Relaxed structures: MgCu2Zn10

One point defect at a time was put into MgCu2Zn10: Cu vacancy; Mg-on-Cu antisite; Zn vacancy (14-fold site). The perfect cell has 26 atoms. Its lattice was held, and the atoms relaxed.

MgCu2Zn10 (P-1), relaxed in r2SCAN:
{"group": "P-1", "cell": {"a": 5.02, "b": 6.531, "c": 6.674, "alpha": 81.69, "beta": 67.91, "gamma": 67.4}, "sites": [["Cu", "1c", 0, 0.5, 0], ["Cu", "1e", 0.5, 0.5, 0], ["Mg", "1a", 0, 0, 0], ["Zn", "1b", 0, 0, 0.5], ["Zn", "1f", 0.5, 0, 0.5], ["Zn", "2i", 0.009, 0.6448, 0.3393], ["Zn", "2i", 0.2816, 0.2214, 0.2156], ["Zn", "2i", 0.348, 0.644, 0.6611], ["Zn", "2i", 0.4973, 0.2203, 0.7854]]}

MgCu2Zn10 (P-1), relaxed in PBEsol:
{"group": "P-1", "cell": {"a": 4.997, "b": 6.488, "c": 6.675, "alpha": 81.71, "beta": 68.02, "gamma": 67.35}, "sites": [["Cu", "1c", 0, 0.5, 0], ["Cu", "1e", 0.5, 0.5, 0], ["Mg", "1a", 0, 0, 0], ["Zn", "1b", 0, 0, 0.5], ["Zn", "1f", 0.5, 0, 0.5], ["Zn", "2i", 0.0096, 0.6445, 0.3386], ["Zn", "2i", 0.2827, 0.2203, 0.2146], ["Zn", "2i", 0.348, 0.6436, 0.6617], ["Zn", "2i", 0.4974, 0.2192, 0.7863]]}

A neutral Cu vacancy in MgCu2Zn10 (P-1), 26-atom cell, relaxed in r2SCAN:
25
Lattice="2.5101 6.0293 0 -2.5101 0 6.1837 7.5303 -6.0293 0" pbc="T T T"
Cu 3.765 -3.015 0
Mg 0 0 0
Mg 5.02 0 0
Cu 3.73 3.024 0.004
Zn 7.632 -1.385 1.256
Zn 2.486 -1.335 1.346
Zn 7.544 1.321 1.306
Zn 2.451 1.375 1.306
Zn 7.56 -3.864 2.069
Zn 5.043 -2.158 2.09
Zn 5.008 2.143 2.089
Zn 2.47 3.873 2.066
Zn -1.255 0 3.092
Zn 1.254 0.032 3.126
Zn 3.765 0 3.092
Zn 6.276 -0.032 3.058
Zn 5.06 -3.873 4.117
Zn 2.522 -2.143 4.095
Zn 2.488 2.158 4.094
Zn -0.029 3.864 4.115
Zn 5.044 1.335 4.838
Zn 5.08 -1.375 4.878
Zn -0.014 -1.321 4.878
Zn -0.102 1.385 4.928
Cu 3.8 -3.024 6.179

A neutral Cu vacancy in MgCu2Zn10 (P-1), 26-atom cell, relaxed in PBEsol:
25
Lattice="2.4984 5.9879 0 -2.4984 0 6.1898 7.4951 -5.9879 0" pbc="T T T"
Cu 3.748 -2.994 0
Mg 0 0 0
Mg 4.997 0 0
Cu 3.711 3.01 0.008
Zn 7.601 -1.372 1.251
Zn 2.477 -1.313 1.34
Zn 7.504 1.301 1.301
Zn 2.435 1.363 1.301
Zn 7.526 -3.833 2.062
Zn 5.017 -2.148 2.083
Zn 4.988 2.133 2.088
Zn 2.465 3.844 2.071
Zn -1.249 0 3.095
Zn 1.249 0.037 3.131
Zn 3.748 0 3.095
Zn 6.246 -0.037 3.059
Zn 5.03 -3.844 4.119
Zn 2.507 -2.133 4.102
Zn 2.478 2.148 4.107
Zn -0.03 3.833 4.127
Zn 5.018 1.313 4.849
Zn 5.06 -1.363 4.889
Zn -0.009 -1.301 4.889
Zn -0.106 1.372 4.939
Cu 3.785 -3.01 6.182

A neutral Mg-on-Cu antisite in MgCu2Zn10 (P-1), 26-atom cell, relaxed in r2SCAN:
26
Lattice="2.5101 6.0293 0 -2.5101 0 6.1837 7.5303 -6.0293 0" pbc="T T T"
Cu 3.765 -3.015 0
Cu 6.232 -3.01 0.011
Mg 0 0 0
Mg 5.02 0 0
Mg 1.255 3.015 0
Zn 2.529 -1.321 1.303
Zn 2.637 1.301 1.326
Zn 7.485 1.314 1.339
Zn 7.43 -1.295 1.365
Zn 4.982 -2.145 2.114
Zn 5.064 2.147 2.116
Zn 7.367 -3.886 2.169
Zn 2.642 3.89 2.164
Zn 1.261 0.047 3.008
Zn -1.255 0 3.092
Zn 3.765 0 3.092
Zn 6.269 -0.047 3.175
Zn 4.888 -3.89 4.019
Zn 0.164 3.886 4.015
Zn 2.466 -2.147 4.068
Zn 2.549 2.145 4.07
Zn 0.045 -1.314 4.845
Zn 0.1 1.295 4.819
Zn 4.894 -1.301 4.858
Zn 5.002 1.321 4.881
Cu 1.299 3.01 6.173

A neutral Mg-on-Cu antisite in MgCu2Zn10 (P-1), 26-atom cell, relaxed in PBEsol:
26
Lattice="2.4984 5.9879 0 -2.4984 0 6.1898 7.4951 -5.9879 0" pbc="T T T"
Cu 3.748 -2.994 0
Cu 6.204 -2.98 0.007
Mg 0 0 0
Mg 4.997 0 0
Mg 1.249 2.994 0
Zn 2.511 -1.31 1.301
Zn 2.615 1.285 1.328
Zn 7.461 1.305 1.332
Zn 7.4 -1.279 1.361
Zn 4.965 -2.126 2.107
Zn 5.041 2.133 2.114
Zn 7.354 -3.859 2.164
Zn 2.612 3.856 2.167
Zn 1.255 0.036 3.021
Zn -1.249 0 3.095
Zn 3.748 0 3.095
Zn 6.24 -0.036 3.169
Zn 4.883 -3.856 4.022
Zn 0.141 3.859 4.025
Zn 2.454 -2.133 4.076
Zn 2.53 2.126 4.083
Zn 0.095 1.279 4.829
Zn 0.034 -1.305 4.858
Zn 4.88 -1.285 4.862
Zn 4.984 1.31 4.888
Cu 1.291 2.98 6.182

A neutral Zn vacancy (14-fold site) in MgCu2Zn10 (P-1), 26-atom cell, relaxed in r2SCAN:
25
Lattice="2.5101 6.0293 0 -2.5101 0 6.1837 7.5303 -6.0293 0" pbc="T T T"
Mg 0.005 -0.005 0
Mg 5.01 0.2 0.166
Zn 2.537 -1.366 1.308
Zn 7.504 -1.309 1.297
Zn 2.535 1.368 1.353
Zn 7.5 1.373 1.386
Zn 7.539 -3.896 2.078
Zn 4.987 -2.131 2.067
Zn 2.526 3.868 2.07
Zn 1.265 -0.037 3.062
Zn 3.779 0.016 3.062
Zn 6.268 0.017 3.111
Zn 1.262 6.004 3.08
Zn 5.007 -3.903 4.058
Zn 2.527 -2.145 4.1
Zn 2.538 2.13 4.072
Zn -0.018 3.876 4.075
Zn 5.002 -1.362 4.842
Zn 0.013 -1.337 4.845
Zn 0.023 1.307 4.867
Zn 4.986 1.263 4.917
Cu 3.768 -3.058 6.17
Cu 6.27 -3.026 6.17
Cu 1.256 3.029 6.164
Cu 3.765 3.001 6.161

A neutral Zn vacancy (14-fold site) in MgCu2Zn10 (P-1), 26-atom cell, relaxed in PBEsol:
25
Lattice="2.4984 5.9879 0 -2.4984 0 6.1898 7.4951 -5.9879 0" pbc="T T T"
Mg 0.004 -0.004 0.001
Mg 4.984 0.18 0.146
Zn 2.519 -1.377 1.335
Zn 7.473 -1.295 1.296
Zn 2.518 1.34 1.337
Zn 7.467 1.355 1.378
Zn 7.508 -3.863 2.081
Zn 4.967 -2.12 2.072
Zn 2.518 3.836 2.07
Zn 1.26 -0.034 3.074
Zn 3.763 0.025 3.063
Zn 6.239 0.017 3.108
Zn 1.257 5.961 3.082
Zn 4.975 -3.871 4.066
Zn 2.513 -2.144 4.093
Zn 2.528 2.13 4.076
Zn -0.013 3.85 4.082
Zn 0.01 -1.305 4.878
Zn 4.979 -1.341 4.853
Zn 0.018 1.304 4.865
Zn 4.968 1.256 4.918
Cu 3.75 -3.032 6.181
Cu 6.24 -3.005 6.176
Cu 1.25 3.004 6.167
Cu 3.748 2.983 6.168
